Monoclinic Hf2Ta3WC6 from first principles

This crystal was derived from Hf2Ta3MoC6 (Cm; itself made from TaC by substitution) by replacing Mo by W.

The geometry is from PBE (VASP, 520 eV cutoff) under symmetry constraints. Values from the machine-learned potential MACE-MPA-0 follow a separate relaxation.

Computing times, on virtual CPUs of a shared server
Method | k-points | One run
PBE (VASP) | 10×5×10 | 4.2 min on 6 CPUs
r2SCAN (VASP) | 10×5×10 | 3.2 min on 12 CPUs
MACE-MPA-0 | n/a | under 1 s on 1 CPU
One run is the wall time to compute the 12-atom cell from scratch, at fixed geometry with those k-points, plus any analysis of its bands, orbitals and charges, which differs between methods.

The density of states is a broadened average over interpolated bands, and can be 20% or more from the value at the Fermi level itself. The formation energy's elemental references include diamond-cubic C.

Property | Method and value
Formation energy (eV/atom) | PBE gives −0.638, MACE-MPA-0 gives −0.678
Volume per atom (Å³) | PBE gives 11.46, MACE-MPA-0 gives 11.44
Bulk modulus (GPa) | MACE-MPA-0 gives 347
Density of states within 0.4 eV of E_F (states/eV per atom) | PBE gives 0.32

It has no band gap in PBE.

At 0 K, MACE-MPA-0 finds no imaginary vibration in a supercell of 24 atoms.

The crystal is monoclinic, Cm (No. 8), with a = 13.896 Å, b = 3.192 Å, c = 6.375 Å, β = 103.3°. Its sites are C 2a (0.8304, 0, 0.415), 2a (0.8312, 0, 0.915), 2a (0.1694, 0, 0.086), 2a (0.1685, 0, 0.584), 2a (0.4996, 0, 0.750), 2a (0.4999, 0, 0.250); W 2a (0.6641, 0, 0.329); Hf 2a (0.0007, 0, 0.001), 2a (0.0016, 0, 0.500); Ta 2a (0.3324, 0, 0.664), 2a (0.3358, 0, 0.170), 2a (0.6664, 0, 0.837).